Orthorhombic GdLaCo10 from first principles

The starting structure is that of PrLaNi10 (Pmmm), with Pr replaced by Gd, and Ni replaced by Co.

VASP relaxed the atoms and the lattice in PBE+U, with PBE PAW potentials (Co, La, Gd), a 520 eV cutoff, Gaussian smearing of 0.1 eV, U = 6 eV on Gd f and 7×5×3 k-points along the computed cell's own vectors. The spins are collinear and spin–orbit coupling is left out, so no moment has an orbital part. An atom's moment is the part within a sphere round it, so the atoms' moments needn't add up to the cell's. In a test, such moments on V to Ni lay typically 0.2 to 0.4 μB from measured ordered moments. In a test, a search of spin orders like the one below ended with antiparallel spins for three in four known antiferromagnets, and with parallel ones for seven in eight ferromagnets.

Computing times, on virtual CPUs of a shared server
Method | k-points | Work | Runs | Total CPU time
PBE+U (VASP) | 7×5×3 | 1 cell of 12 atoms, relaxed | 7 | 27 h
A total includes any relaxation, mostly from another method's geometry, and further runs for band edges, spin states, other properties or references, whose cells and meshes can differ.

The PBE+U formation energy is against the pure elements, each relaxed by the same method, and has no fitted corrections. In a test on known compounds, such values lay typically 0.05 eV per atom from measured enthalpies, and over 0.18 in one case of ten. It doesn't show whether the crystal is stable against other compounds.

The crystal is orthorhombic, Pmmm (No. 47), with a = 3.938 Å, b = 4.985 Å, c = 8.697 Å. These and the sites are of the conventional cell, and the computed one has 12 atoms.

Element | Site | Position | Spin moment in PBE+U (μB)
Co | 2q | 0, 0, 0.3323 | 1.55
Co | 2r | 0, 1/2, 0.1711 | 1.52
Co | 1d | 1/2, 0, 1/2 | 1.54
Co | 1f | 1/2, 1/2, 0 | 1.51
Co | 4v | 1/2, 0.2564, 0.2576 | 1.54
La | 1a | 0, 0, 0 | −0.24
Gd | 1g | 0, 1/2, 1/2 | −7.05

Net spin moment of the 12-atom cell: PBE+U gives 7.04 μB
Formation energy: PBE+U gives −0.054 eV/atom
Volume: PBE+U gives 14.23 Å³ per atom

In PBE+U the state given has antiparallel spins that don't cancel, and no gap or one of under 0.1 eV. Its spins started with sizes of 2.5 μB on Co and 7 μB on Gd. The crystal was first relaxed from a start with the spin of Gd opposed to those of the 3d metals, and one other pattern of signs was then tried at that geometry. The first state is the one given. The other had parallel spins, with a net moment of 21.20 μB for this cell, and lay 21 meV per atom of Co or Gd above it. An order that wasn't tried may lie lower. The relaxation kept the symmetry of the atoms and their starting spins. Any distortions of under 0.02 Å were then averaged out.